YTaN2O (P3221)

YTaN2O was modelled from LaTaN2O (C2/m) by replacing La by Y, then relaxing it anew from a structure of space group P3221.

PBEsol: plane-wave DFT (GPAW), gave the structure
HSE06: hybrid DFT (VASP), at the PBEsol geometry
MACE-MPA-0: machine-learned potential, relaxed for itself

Computing times, on virtual CPUs of a shared AMD EPYC server
Method | k-points | One run
PBEsol (GPAW) | 5×5×4 | 4.2 min on 4 CPUs
r2SCAN (GPAW) | 5×5×4 | 16 min on 8 CPUs
HLE17 (VASP) | 5×5×4 | not given
DD-r2SCANH (VASP) | 3×3×2 | not given
HSE06 (VASP) | 3×3×2 | not given
MACE-MPA-0 | n/a | under 1 s on 1 CPU
One run is the wall time to compute the 15-atom cell from scratch, at fixed geometry with those k-points, plus any analysis of its bands, orbitals and charges, which differs between methods. One run of DD-r2SCANH (VASP) leaves out the run for its permittivity.

A machine-learned potential finds that this structure, once disturbed, distorts and gains at least 30 meV per atom.

The crystal is trigonal (P3221). Its primitive cell in POSCAR format:
YTaN2O
1.0
5.6051 0 0
-2.8025 4.8541 0
0 0 6.7898
N O Y Ta
6 3 3 3
Direct
0.0962 0.6039 0.0526
0.3961 0.4923 0.7192
0.5077 0.9038 0.3859
0.6039 0.0962 0.9474
0.4923 0.3961 0.2808
0.9038 0.5077 0.6141
0.9082 0 0.6667
0 0.9082 0.3333
0.0918 0.0918 0
0.3105 0 0.6667
0 0.3105 0.3333
0.6895 0.6895 0
0.3424 0 0.1667
0 0.3424 0.8333
0.6576 0.6576 0.5

At 0 K, MACE-MPA-0 finds it unstable, with imaginary vibration at the zone centre (down to 177i cm⁻¹). In PBEsol another structure, of space group Ima2, lies 41 meV/atom lower.

Property | Method and value
Band gap (eV) | PBEsol gives 1.68, HSE06 gives 2.93
Formation energy (eV/atom) | PBEsol gives −1.978, MACE-MPA-0 gives −1.940
Volume per atom (Å³) | PBEsol gives 12.32, MACE-MPA-0 gives 12.75

In PBEsol the gap is direct; the valence edge is mainly O p and N p; the conduction edge is mainly Ta d.